Relaxed structures: PbBiO2Cl

Films of PbBiO2Cl with (110) faces were cut to different thicknesses. Each has the bulk's composition, and bare surfaces. The in-plane lattice was held at the bulk's, and all atoms relaxed.

PbBiO2Cl (Cmcm), relaxed in HSE06 (our DFT code):
{"group": "Cmcm", "cell": {"a": 5.648, "b": 12.606, "c": 5.582}, "sites": [["Bi", "4c", 0, 0.4134, 0.75], ["Cl", "4c", 0, 0.2449, 0.25], ["O", "8e", 0.2354, 0.5, 0], ["Pb", "4c", 0, 0.1056, 0.75]]}

PbBiO2Cl (Cmcm), relaxed in LDA (CP2K):
{"group": "Cmcm", "cell": {"a": 5.549, "b": 12.016, "c": 5.528}, "sites": [["Bi", "4c", 0, 0.4055, 0.75], ["Cl", "4c", 0, 0.2457, 0.25], ["O", "8e", 0.242, 0.5, 0], ["Pb", "4c", 0, 0.1069, 0.75]]}

The (110) surface of PbBiO2Cl (Cmcm), 5.1 Å film, relaxed in HSE06 (our DFT code):
10
Lattice="5.5819 0 0 0 6.9043 0 0 0 16.9975" pbc="T T F"
Pb 4.186 1.165 6.819
O 2.851 6.424 7.406
O 5.522 6.424 7.406
Cl 1.395 2.703 7.466
Bi 4.186 4.776 8.021
Bi 1.395 6.64 8.977
Cl 4.186 1.809 9.531
O 0.06 4.991 9.592
O 2.731 4.991 9.592
Pb 1.395 3.347 10.179

The (110) surface of PbBiO2Cl (Cmcm), 5.1 Å film, relaxed in PBEsol (our DFT code):
10
Lattice="5.5688 0 0 0 6.742 0 0 0 16.9975" pbc="T T F"
Pb 4.177 1.174 6.815
O 2.831 6.255 7.362
O 5.522 6.255 7.362
Cl 1.392 2.649 7.467
Bi 4.177 4.622 8.039
Bi 1.392 6.526 8.959
Cl 4.177 1.757 9.531
O 0.047 4.892 9.636
O 2.737 4.892 9.636
Pb 1.392 3.231 10.182

The (110) surface of PbBiO2Cl (Cmcm), 5.1 Å film, relaxed in r2SCAN (our DFT code):
10
Lattice="5.592 0 0 0 6.8585 0 0 0 16.9975" pbc="T T F"
Pb 4.194 1.164 6.8
O 2.85 6.379 7.389
O 5.538 6.379 7.389
Cl 1.398 2.694 7.472
Bi 4.194 4.728 8.023
Bi 1.398 6.612 8.975
Cl 4.194 1.788 9.526
O 0.054 4.962 9.608
O 2.742 4.962 9.608
Pb 1.398 3.318 10.197

The (110) surface of PbBiO2Cl (Cmcm), 5.1 Å film, relaxed in LDA (CP2K):
10
Lattice="5.5268 0 0 0 6.6211 0 0 0 16.9975" pbc="T T F"
Pb 4.145 1.136 6.812
O 2.814 6.152 7.356
O 5.476 6.152 7.356
Cl 1.382 2.615 7.485
Bi 4.145 4.508 8.039
Bi 1.382 6.44 8.959
Cl 4.145 1.712 9.512
O 0.051 4.796 9.641
O 2.713 4.796 9.641
Pb 1.382 3.19 10.186

The (110) surface of PbBiO2Cl (Cmcm), 10.2 Å film, relaxed in HSE06 (our DFT code):
20
Lattice="5.5819 0 0 0 6.9043 0 0 0 22.1018" pbc="T T F"
Pb 4.186 1.116 6.749
Cl 1.395 2.59 7.268
O 2.855 6.341 7.362
O 5.518 6.341 7.362
Bi 4.186 4.739 8.026
Bi 1.395 6.693 8.895
Cl 4.186 1.705 9.523
O 0.007 5.069 9.679
O 2.784 5.069 9.679
Pb 1.395 3.338 10.465
Pb 4.186 5.685 11.637
O 2.798 3.954 12.423
O 5.575 3.954 12.423
Cl 1.395 0.414 12.579
Bi 4.186 2.331 13.207
Bi 1.395 4.284 14.076
O 0.064 2.683 14.74
O 2.727 2.683 14.74
Cl 4.186 6.433 14.834
Pb 1.395 1.003 15.353

The (110) surface of PbBiO2Cl (Cmcm), 10.2 Å film, relaxed in PBEsol (our DFT code):
20
Lattice="5.5688 0 0 0 6.742 0 0 0 22.1018" pbc="T T F"
Pb 4.177 1.161 6.787
Cl 1.392 2.576 7.332
O 2.837 6.207 7.337
O 5.517 6.207 7.337
Bi 4.177 4.606 8.035
Bi 1.392 6.591 8.903
Cl 4.177 1.674 9.571
O 0.004 4.965 9.702
O 2.78 4.965 9.702
Pb 1.392 3.219 10.483
Pb 4.177 5.592 11.619
O 2.789 3.847 12.4
O 5.564 3.847 12.4
Cl 1.392 0.395 12.531
Bi 4.177 2.22 13.199
Bi 1.392 4.205 14.067
O 0.052 2.604 14.765
O 2.732 2.604 14.765
Cl 4.177 6.235 14.769
Pb 1.392 0.908 15.315

The (110) surface of PbBiO2Cl (Cmcm), 10.2 Å film, relaxed in r2SCAN (our DFT code):
20
Lattice="5.592 0 0 0 6.8585 0 0 0 22.1018" pbc="T T F"
Pb 4.194 1.131 6.747
Cl 1.398 2.614 7.289
O 2.856 6.31 7.353
O 5.533 6.31 7.353
Bi 4.194 4.698 8.021
Bi 1.398 6.665 8.905
Cl 4.194 1.703 9.542
O 0.006 5.035 9.686
O 2.79 5.035 9.686
Pb 1.398 3.298 10.475
Pb 4.194 5.666 11.627
O 2.802 3.928 12.416
O 5.586 3.928 12.416
Cl 1.398 0.402 12.56
Bi 4.194 2.298 13.197
Bi 1.398 4.265 14.081
O 0.06 2.653 14.749
O 2.737 2.653 14.749
Cl 4.194 6.349 14.813
Pb 1.398 0.974 15.355

The (110) surface of PbBiO2Cl (Cmcm), 10.2 Å film, relaxed in LDA (CP2K):
20
Lattice="5.5268 0 0 0 6.6211 0 0 0 22.1018" pbc="T T F"
Pb 4.145 1.12 6.815
Cl 1.382 2.583 7.395
O 2.819 6.114 7.365
O 5.471 6.114 7.365
Bi 4.145 4.487 8.057
Bi 1.382 6.504 8.943
Cl 4.145 1.651 9.602
O 0.005 4.863 9.733
O 2.758 4.863 9.733
Pb 1.382 3.162 10.508
Pb 4.145 5.491 11.594
O 2.768 3.79 12.369
O 5.522 3.79 12.369
Cl 1.382 0.381 12.5
Bi 4.145 2.15 13.159
Bi 1.382 4.166 14.045
O 0.055 2.54 14.737
O 2.708 2.54 14.737
Cl 4.145 6.07 14.707
Pb 1.382 0.912 15.286

The (110) surface of PbBiO2Cl (Cmcm), 15.3 Å film, relaxed in HSE06 (our DFT code):
30
Lattice="5.5819 0 0 0 6.9043 0 0 0 27.2061" pbc="T T F"
Pb 4.186 1.073 6.723
Cl 1.395 2.562 7.239
O 2.856 6.3 7.332
O 5.517 6.3 7.332
Bi 4.186 4.701 7.984
Bi 1.395 6.65 8.878
Cl 4.186 1.655 9.513
O 0 5.028 9.65
O 2.791 5.028 9.65
Pb 1.395 3.269 10.418
Pb 4.186 5.653 11.563
Cl 1.395 0.368 12.326
O 2.799 3.866 12.392
O 5.574 3.866 12.392
Bi 4.186 2.315 13.19
Bi 1.395 4.316 14.016
O 0.008 2.765 14.814
O 2.783 2.765 14.814
Cl 4.186 6.263 14.88
Pb 1.395 0.978 15.643
Pb 4.186 3.362 16.788
O 0 1.603 17.557
O 2.791 1.603 17.557
Cl 1.395 4.975 17.693
Bi 4.186 6.885 18.328
Bi 1.395 1.93 19.222
O 0.065 0.331 19.874
O 2.726 0.331 19.874
Cl 4.186 4.069 19.967
Pb 1.395 5.558 20.484

The (110) surface of PbBiO2Cl (Cmcm), 15.3 Å film, relaxed in PBEsol (our DFT code):
30
Lattice="5.5688 0 0 0 6.742 0 0 0 27.2061" pbc="T T F"
Pb 4.177 1.145 6.783
Cl 1.392 2.568 7.319
O 2.836 6.194 7.33
O 5.517 6.194 7.33
Bi 4.177 4.595 8.014
Bi 1.392 6.574 8.91
Cl 4.177 1.652 9.583
O 2.787 4.948 9.692
O 5.567 4.948 9.692
Pb 1.392 3.179 10.454
Pb 4.177 5.58 11.577
Cl 1.392 0.371 12.34
O 2.792 3.789 12.383
O 5.561 3.789 12.383
Bi 4.177 2.216 13.18
Bi 1.392 4.259 14.026
O 0.007 2.686 14.823
O 2.777 2.686 14.823
Cl 4.177 6.104 14.866
Pb 1.392 0.895 15.629
Pb 4.177 3.296 16.752
O 0.002 1.527 17.514
O 2.782 1.527 17.514
Cl 1.392 4.823 17.623
Bi 4.177 6.643 18.296
Bi 1.392 1.88 19.192
O 0.052 0.281 19.876
O 2.732 0.281 19.876
Cl 4.177 3.906 19.887
Pb 1.392 5.329 20.423

The (110) surface of PbBiO2Cl (Cmcm), 15.3 Å film, relaxed in r2SCAN (our DFT code):
30
Lattice="5.592 0 0 0 6.8585 0 0 0 27.2061" pbc="T T F"
Pb 4.194 1.1 6.724
Cl 1.398 2.597 7.259
O 2.856 6.282 7.325
O 5.532 6.282 7.325
Bi 4.194 4.674 7.984
Bi 1.398 6.637 8.89
Cl 4.194 1.666 9.537
O 2.798 5.009 9.661
O 5.59 5.009 9.661
Pb 1.398 3.245 10.432
Pb 4.194 5.64 11.564
Cl 1.398 0.374 12.328
O 2.804 3.851 12.387
O 5.584 3.851 12.387
Bi 4.194 2.284 13.179
Bi 1.398 4.303 14.027
O 0.008 2.736 14.819
O 2.788 2.736 14.819
Cl 4.194 6.213 14.878
Pb 1.398 0.947 15.642
Pb 4.194 3.342 16.775
O 0.002 1.577 17.545
O 2.794 1.577 17.545
Cl 1.398 4.921 17.669
Bi 4.194 6.808 18.317
Bi 1.398 1.913 19.222
O 0.06 0.305 19.881
O 2.736 0.305 19.881
Cl 4.194 3.99 19.947
Pb 1.398 5.487 20.483

The (110) surface of PbBiO2Cl (Cmcm), 15.3 Å film, relaxed in LDA (CP2K):
30
Lattice="5.5268 0 0 0 6.6211 0 0 0 27.2061" pbc="T T F"
Pb 4.145 1.118 6.846
Cl 1.382 2.59 7.412
O 2.818 6.116 7.395
O 5.472 6.116 7.395
Bi 4.145 4.493 8.074
Bi 1.382 6.506 8.987
Cl 4.145 1.644 9.654
O 2.765 4.866 9.761
O 5.525 4.866 9.761
Pb 1.382 3.14 10.512
Pb 4.145 5.478 11.595
Cl 1.382 0.378 12.361
O 2.771 3.74 12.383
O 5.519 3.74 12.383
Bi 4.145 2.139 13.164
Bi 1.382 4.219 14.042
O 0.008 2.619 14.824
O 2.756 2.619 14.824
Cl 4.145 5.981 14.845
Pb 1.382 0.881 15.611
Pb 4.145 3.219 16.694
O 0.001 1.493 17.445
O 2.762 1.493 17.445
Cl 1.382 4.715 17.552
Bi 4.145 6.474 18.219
Bi 1.382 1.866 19.132
O 0.055 0.243 19.811
O 2.708 0.243 19.811
Cl 4.145 3.768 19.794
Pb 1.382 5.24 20.36

The (110) surface of PbBiO2Cl (Cmcm), 20.4 Å film, relaxed in HSE06 (our DFT code):
40
Lattice="5.5819 0 0 0 6.9043 0 0 0 32.3105" pbc="T T F"
Pb 4.186 1.064 6.707
Cl 1.395 2.553 7.22
O 2.856 6.291 7.316
O 5.517 6.291 7.316
Bi 4.186 4.692 7.966
Bi 1.395 6.639 8.863
Cl 4.186 1.645 9.498
O 2.792 5.017 9.633
O 5.581 5.017 9.633
Pb 1.395 3.255 10.4
Pb 4.186 5.628 11.546
Cl 1.395 0.354 12.301
O 2.801 3.839 12.369
O 5.572 3.839 12.369
Bi 4.186 2.291 13.145
Bi 1.395 4.28 14.014
O 0 2.731 14.787
O 2.791 2.731 14.787
Cl 4.186 6.224 14.889
Pb 1.395 0.905 15.599
Pb 4.186 3.333 16.712
Cl 1.395 4.918 17.421
O 0 1.507 17.523
O 2.791 1.507 17.523
Bi 4.186 6.862 18.296
Bi 1.395 1.947 19.165
O 0.01 0.399 19.942
O 2.781 0.399 19.942
Cl 4.186 3.884 20.009
Pb 1.395 5.514 20.765
Pb 4.186 0.983 21.911
O 0.001 6.125 22.678
O 2.79 6.125 22.678
Cl 1.395 2.593 22.813
Bi 4.186 4.503 23.447
Bi 1.395 6.45 24.345
O 0.065 4.852 24.995
O 2.726 4.852 24.995
Cl 4.186 1.685 25.091
Pb 1.395 3.174 25.604

The (110) surface of PbBiO2Cl (Cmcm), 20.4 Å film, relaxed in PBEsol (our DFT code):
40
Lattice="5.5688 0 0 0 6.742 0 0 0 32.3105" pbc="T T F"
Pb 4.177 1.145 6.783
Cl 1.392 2.568 7.317
O 2.836 6.193 7.33
O 5.517 6.193 7.33
Bi 4.177 4.596 8.015
Bi 1.392 6.575 8.91
Cl 4.177 1.65 9.586
O 2.787 4.95 9.694
O 5.566 4.95 9.694
Pb 1.392 3.179 10.456
Pb 4.177 5.572 11.578
Cl 1.392 0.373 12.332
O 2.793 3.781 12.381
O 5.561 3.781 12.381
Bi 4.177 2.212 13.158
Bi 1.392 4.246 14.043
O -0.001 2.673 14.817
O 2.785 2.673 14.817
Cl 4.177 6.078 14.897
Pb 1.392 0.853 15.601
Pb 4.177 3.286 16.71
Cl 1.392 4.803 17.414
O 0.001 1.466 17.494
O 2.784 1.466 17.494
Bi 4.177 6.635 18.267
Bi 1.392 1.926 19.152
O 0.008 0.357 19.93
O 2.776 0.357 19.93
Cl 4.177 3.766 19.978
Pb 1.392 5.309 20.733
Pb 4.177 0.96 21.854
O 0.003 5.931 22.617
O 2.781 5.931 22.617
Cl 1.392 2.489 22.725
Bi 4.177 4.305 23.4
Bi 1.392 6.285 24.295
Cl 4.177 1.571 24.993
O 0.052 4.687 24.98
O 2.732 4.687 24.98
Pb 1.392 2.994 25.528

The (110) surface of PbBiO2Cl (Cmcm), 20.4 Å film, relaxed in r2SCAN (our DFT code):
40
Lattice="5.592 0 0 0 6.8585 0 0 0 32.3105" pbc="T T F"
Pb 4.194 1.1 6.71
Cl 1.398 2.597 7.242
O 2.856 6.282 7.311
O 5.532 6.282 7.311
Bi 4.194 4.675 7.969
Bi 1.398 6.636 8.876
Cl 4.194 1.664 9.524
O 2.798 5.009 9.646
O 5.59 5.009 9.646
Pb 1.398 3.241 10.415
Pb 4.194 5.626 11.55
Cl 1.398 0.37 12.306
O 2.806 3.835 12.367
O 5.583 3.835 12.367
Bi 4.194 2.272 13.14
Bi 1.398 4.281 14.026
O 0 2.716 14.796
O 2.796 2.716 14.796
Cl 4.194 6.186 14.888
Pb 1.398 0.892 15.599
Pb 4.194 3.318 16.711
Cl 1.398 4.883 17.423
O 0 1.494 17.514
O 2.796 1.494 17.514
Bi 4.194 6.788 18.285
Bi 1.398 1.938 19.17
O 0.009 0.375 19.943
O 2.787 0.375 19.943
Cl 4.194 3.84 20.005
Pb 1.398 5.442 20.761
Pb 4.194 0.969 21.895
O 0.002 6.059 22.664
O 2.794 6.059 22.664
Cl 1.398 2.546 22.787
Bi 4.194 4.432 23.435
Bi 1.398 6.394 24.342
O 0.06 4.786 24.999
O 2.736 4.786 24.999
Cl 4.194 1.613 25.069
Pb 1.398 3.11 25.601

The (110) surface of PbBiO2Cl (Cmcm), 20.4 Å film, relaxed in LDA (CP2K):
40
Lattice="5.5268 0 0 0 6.6211 0 0 0 32.3105" pbc="T T F"
Pb 4.145 1.125 6.878
Cl 1.382 2.597 7.442
O 2.818 6.123 7.429
O 5.472 6.123 7.429
Bi 4.145 4.501 8.11
Bi 1.382 6.515 9.02
Cl 4.145 1.65 9.689
O 2.766 4.874 9.797
O 5.525 4.874 9.797
Pb 1.382 3.147 10.548
Pb 4.145 5.481 11.629
Cl 1.382 0.388 12.384
O 2.771 3.743 12.415
O 5.519 3.743 12.415
Bi 4.145 2.149 13.181
Bi 1.382 4.222 14.091
O 0 2.622 14.854
O 2.764 2.622 14.854
Cl 4.145 5.97 14.901
Pb 1.382 0.856 15.617
Pb 4.145 3.208 16.693
Cl 1.382 4.715 17.409
O 0 1.442 17.456
O 2.763 1.442 17.456
Bi 4.145 6.464 18.22
Bi 1.382 1.915 19.13
O 0.008 0.322 19.896
O 2.755 0.322 19.896
Cl 4.145 3.676 19.927
Pb 1.382 5.204 20.682
Pb 4.145 0.917 21.762
O 0.002 5.811 22.513
O 2.761 5.811 22.513
Cl 1.382 2.415 22.622
Bi 4.145 4.171 23.29
Bi 1.382 6.185 24.2
Cl 4.145 1.467 24.869
O 0.055 4.563 24.882
O 2.708 4.563 24.882
Pb 1.382 2.939 25.432
